Au3GaTe4 (I-42m)

This crystal was built from Ag3GaTe4 (I-42m) by replacing Ag by Au.

How was it computed?
r2SCAN: meta-GGA DFT (our DFT code), gave the structure
PBEsol: plane-wave DFT (our DFT code), relaxed for itself
PET-OMat-S: machine-learned potential, relaxed for itself

Computing times, on virtual CPUs of a shared AMD EPYC server
Method | k-points | One run
r2SCAN (our DFT code) | 8×8×8 | 2.4 min on 1 CPU
PBEsol (our DFT code) | 8×8×8 | 1.7 min on 1 CPU
MS1 (VASP) | 8×8×8 | not given
r2SCAN+D3(BJ)-ATM (our DFT code) | 8×8×8 | 1.9 min on 1 CPU
HSE06 (our DFT code) | 7×7×7 | 53 s on 16 CPUs
PET-OMat-S | n/a | under 1 s on 1 CPU
One run is the wall time to compute the 8-atom cell from scratch, at fixed geometry with those k-points, plus any analysis of its bands, orbitals and charges, which differs between methods.

The density of states is a broadened average over interpolated bands, and can be 20% or more from the value at the Fermi level itself.

Where are the atoms?
Tetragonal, I-42m (No. 121), with a = 6.186 Å, c = 12.526 Å
Ga 2b (0, 0, 1/2)
Au 2a (0, 0, 0), 4d (0, 1/2, 1/4)
Te 8i (0.253, 0.253, 0.1233)

What is known of its stability?
At 0 K, PBEsol finds no imaginary vibration at the zone centre.

What does the calculation predict?
Property | r2SCAN | PBEsol | PET-OMat-S
Formation energy (eV/atom) | −0.135 | −0.074 | −0.157
Volume per atom (Å³) | 29.96 | 29.35 | 30.86
Bulk modulus (GPa) | 59 | 61 | 49
Density of states at E_F (states/eV per atom) | 0.54 | 0.53 | n/a
Shear modulus (GPa) | 12 | 11 | 15
Highest phonon at Γ (cm⁻¹) | n/a | 192 | 180

It has no band gap in r2SCAN, and the states at the Fermi level are mainly Te p and Au d. It has none in HSE06 either.